Computed properties of CuGa7 (Fm-3m)

CuGa7 was built from AgGa7 (Fm-3m) by replacing Ag by Cu.

Method
PBEsol: plane-wave DFT (our DFT code), gave the structure
HSE06: hybrid DFT (our DFT code), relaxed for itself
PET-OMat-S: machine-learned potential, relaxed for itself

Computing times, on virtual CPUs of a shared AMD EPYC server
Method | k-points | One run
PBEsol (our DFT code) | 8×8×8 | 22 s on 1 CPU
r2SCAN (our DFT code) | 8×8×8 | 19 s on 1 CPU
HSE06 (our DFT code) | 7×7×7 | 22 s on 8 CPUs
HSE12 (our DFT code) | 7×7×7 | 30 s on 8 CPUs
PET-OMat-S | n/a | under 1 s on 1 CPU
One run is the wall time to compute the 8-atom cell from scratch, at fixed geometry with those k-points, plus any analysis of its bands, orbitals and charges, which differs between methods.

A machine-learned potential finds that this structure, once disturbed, distorts and gains at least 43 meV per atom. PBEsol: This metal's shear constants change too much with the k-mesh or smearing to give. HSE06 tends to make a metal's bands too wide and its moments too large, so a GGA is often nearer to measurement. The density of states is a broadened average over interpolated bands, and can be 20% or more from the value at the Fermi level itself.

Structure
The crystal is cubic (Fm-3m). Its primitive cell in extended XYZ format, in Å:
8
Lattice="0 4.0386 4.0386 4.0386 0 4.0386 4.0386 4.0386 0" pbc="T T T"
Ga 4.039 4.039 4.039
Ga 0 2.019 2.019
Ga 2.019 4.039 2.019
Ga 4.039 2.019 2.019
Ga 2.019 0 2.019
Ga 2.019 2.019 4.039
Ga 2.019 2.019 0
Cu 0 0 0

Properties
Property | PBEsol | HSE06 | PET-OMat-S
Formation energy (eV/atom) | 0.048 | 0.057 | 0.060
Volume per atom (Å³) | 16.47 | 17.20 | 17.48
Bulk modulus (GPa) | n/a | 62 | n/a
Density of states at E_F (states/eV per atom) | 0.32 | 0.27 | n/a
Highest phonon at Γ (cm⁻¹) | 181 | 180 | 160

It has no band gap in PBEsol, and the states at the Fermi level are mainly Ga p and Ga s. It has none in HSE06 or HSE12 either. mBEEF in the program VASP has no result, as its relaxation didn't settle in 14 steps.

Stability
At 0 K, PBEsol finds it unstable, with imaginary vibration at the zone centre (down to 30i cm⁻¹), though the hybrid HSE12 in our DFT code finds no imaginary vibration at the zone centre. In PBEsol it is unstable against its elements.